CeRhNiSnSb (P4/nmm)

This crystal was derived from LaRhNiSnSb (P4/nmm) by replacing La by Ce.

How was it computed?
We optimised the atoms and lattice with plane-wave PBEsol in VASP, keeping the symmetry. We then ran rMS-RPBEl (VASP) on the result. For comparison we relaxed it with the machine-learned potential PET-OMat-S.

Computing times, on virtual CPUs of a shared Intel Xeon server
Method | k-points | One run
PBEsol (VASP) | 7×7×3 | 6.4 min on 6 CPUs
r2SCAN (VASP) | 7×7×3 | 6.5 min on 16 CPUs
rMS-RPBEl (VASP) | 7×7×3 | 11 min on 6 CPUs
PET-OMat-S | n/a | under 1 s on 1 CPU
One run is the wall time to compute the 10-atom cell from scratch, at fixed geometry with those k-points, plus any analysis of its bands, orbitals and charges, which differs between methods.

PBEsol: Without U the 4f levels lie too near the Fermi level. rMS-RPBEl: Without U the 4f levels lie too near the Fermi level. rMS-RPBEl is a regularised meta-GGA “made simple”, meant for molecules on metals. The density of states is a broadened average over interpolated bands, and can be 20% or more from the value at the Fermi level itself. The spins were started parallel, and another order may lie lower. A review of the runs doubts the density of states from PBEsol (VASP), as the average over energy may be far from the value at the Fermi level itself, and can even change the other way.

What does the calculation predict?
Property | PBEsol | PET-OMat-S | rMS-RPBEl
Formation energy (eV/atom) | −0.695 | −0.677 | n/a
Spin moment per atom (μB) | 0.07 | n/a | 0.13
Volume per atom (Å³) | 19.49 | 20.38 | n/a
Bulk modulus (GPa) | n/a | 101 | n/a
Density of states at E_F (states/eV per atom) | 2.32 | n/a | 1.50

It has no band gap in PBEsol, and the states at the Fermi level are mainly Ce f. OFR2 in the program VASP has no result, as it failed a test of convergence.

What is known of its stability?
At 0 K, PET-OMat-S finds no imaginary vibration in a supercell of 40 atoms.

Where are the atoms?
The crystal is tetragonal (P4/nmm). Its primitive cell in fractional coordinates:
a, b, c = 4.329, 4.329, 10.4 Å; α, β, γ = 90°, 90°, 90°
Ni 0.5 0 0.6268
Ni 0 0.5 0.3732
Rh 0 0 0
Rh 0.5 0.5 0
Sn 0 0 0.5
Sn 0.5 0.5 0.5
Sb 0.5 0 0.8582
Sb 0 0.5 0.1418
Ce 0.5 0 0.2469
Ce 0 0.5 0.7531